Magnetic moments of EuFe9Ga2 (I41/amd)

The starting structure is that of YCo9Si2 (I41/amd), with Y replaced by Eu, Si replaced by Ga, and Co replaced by Fe.

VASP relaxed the atoms and the lattice in PBE+U, with PBE PAW potentials (Fe_pv, Ga_d, Eu), a 520 eV cutoff, Gaussian smearing of 0.1 eV, U = 6 eV on Eu f and 5×5×5 k-points along the computed cell's own vectors. The spins are collinear and spin–orbit coupling is left out, so no moment has an orbital part. An atom's moment is the part within a sphere round it, so the atoms' moments needn't add up to the cell's. In a test, such moments on V to Ni lay typically 0.2 to 0.4 μB from measured ordered moments.

Computing times, on virtual CPUs of a shared Intel Xeon server
Method | k-points | Work | Runs | Total CPU time
PBE+U (VASP) | 5×5×5 | 1 cell of 24 atoms, relaxed | 3 | 16 h
A total includes any relaxation, mostly from another method's geometry, and further runs for band edges, spin states, other properties or references, whose cells and meshes can differ.

The PBE+U formation energy is against the pure elements, each relaxed by the same method, and has no fitted corrections. In a test on known compounds, such values lay typically 0.05 eV per atom from measured enthalpies, and over 0.18 in one case of ten.

The crystal is tetragonal, I41/amd (No. 141, origin choice 1), with a = 10.226 Å, c = 6.450 Å. These and the sites are of the conventional cell, and the computed one has 24 atoms.

Element | Site | Position | Spin moment in PBE+U (μB)
Fe | 4a | 0, 0, 0 | 2.52
Fe | 32i | 0.2068, 0.1263, 0.1935 | 2.37
Ga | 8c | 0, 1/4, 0.1250 | −0.15
Eu | 4b | 0, 0, 1/2 | −6.72

Property | Method and value
Net spin moment of the 24-atom cell | PBE+U gives 27.13 μB
Formation energy | PBE+U gives 0.029 eV/atom
Volume | PBE+U gives 14.05 Å³ per atom

In PBE+U the state given has antiparallel spins that don't cancel, and no gap or one of under 0.1 eV. Its spins started with sizes of 3 μB on Fe and 7 μB on Eu. The crystal was relaxed from a start with the spin of Eu opposed to those of the 3d metals. No other order was tried, so the true one is left open. The relaxation kept the symmetry of the atoms and their starting spins. Any distortions of under 0.02 Å were then averaged out.

As the formation energy is positive, the crystal is unstable against its elements in this method.